Relaxed structures: NbW3Mo

Hydrostatic pressure was applied to NbW3Mo. The atoms and the lattice relaxed at each pressure.

NbW3Mo (Fmm2), at 2 GPa, relaxed in r2SCAN (VASP):
{"group": "Fmm2", "cell": {"a": 3.177, "b": 4.498, "c": 22.577}, "sites": [["Mo", "4a", 0, 0, 0.0007], ["Nb", "4a", 0, 0, 0.8001], ["W", "4a", 0, 0, 0.1972], ["W", "4a", 0, 0, 0.4029], ["W", "4a", 0, 0, 0.599]]}

NbW3Mo (Fmm2), at 2 GPa, relaxed in PBEsol (VASP):
{"group": "Fmm2", "cell": {"a": 3.158, "b": 4.47, "c": 22.421}, "sites": [["Mo", "4a", 0, 0, 0.0006], ["Nb", "4a", 0, 0, 0.8002], ["W", "4a", 0, 0, 0.1975], ["W", "4a", 0, 0, 0.4027], ["W", "4a", 0, 0, 0.599]]}

NbW3Mo (Fmm2), at 4 GPa, relaxed in r2SCAN (VASP):
{"group": "Fmm2", "cell": {"a": 3.17, "b": 4.487, "c": 22.524}, "sites": [["Mo", "4a", 0, 0, 0.0007], ["Nb", "4a", 0, 0, 0.8001], ["W", "4a", 0, 0, 0.1973], ["W", "4a", 0, 0, 0.4028], ["W", "4a", 0, 0, 0.599]]}

NbW3Mo (Fmm2), at 4 GPa, relaxed in PBEsol (VASP):
{"group": "Fmm2", "cell": {"a": 3.151, "b": 4.46, "c": 22.37}, "sites": [["Mo", "4a", 0, 0, 0.0006], ["Nb", "4a", 0, 0, 0.8002], ["W", "4a", 0, 0, 0.1976], ["W", "4a", 0, 0, 0.4027], ["W", "4a", 0, 0, 0.599]]}

NbW3Mo (Fmm2), at 6 GPa, relaxed in r2SCAN (VASP):
{"group": "Fmm2", "cell": {"a": 3.163, "b": 4.477, "c": 22.473}, "sites": [["Mo", "4a", 0, 0, 0.0007], ["Nb", "4a", 0, 0, 0.8002], ["W", "4a", 0, 0, 0.1974], ["W", "4a", 0, 0, 0.4028], ["W", "4a", 0, 0, 0.599]]}

NbW3Mo (Fmm2), at 6 GPa, relaxed in PBEsol (VASP):
{"group": "Fmm2", "cell": {"a": 3.145, "b": 4.45, "c": 22.32}, "sites": [["Mo", "4a", 0, 0, 0.0006], ["Nb", "4a", 0, 0, 0.8002], ["W", "4a", 0, 0, 0.1976], ["W", "4a", 0, 0, 0.4026], ["W", "4a", 0, 0, 0.599]]}

NbW3Mo (Fmm2), at 8 GPa, relaxed in r2SCAN (VASP):
{"group": "Fmm2", "cell": {"a": 3.156, "b": 4.467, "c": 22.423}, "sites": [["Mo", "4a", 0, 0, 0.0006], ["Nb", "4a", 0, 0, 0.8002], ["W", "4a", 0, 0, 0.1974], ["W", "4a", 0, 0, 0.4028], ["W", "4a", 0, 0, 0.599]]}

NbW3Mo (Fmm2), at 8 GPa, relaxed in PBEsol (VASP):
{"group": "Fmm2", "cell": {"a": 3.138, "b": 4.441, "c": 22.272}, "sites": [["Mo", "4a", 0, 0, 0.0006], ["Nb", "4a", 0, 0, 0.8002], ["W", "4a", 0, 0, 0.1977], ["W", "4a", 0, 0, 0.4026], ["W", "4a", 0, 0, 0.599]]}
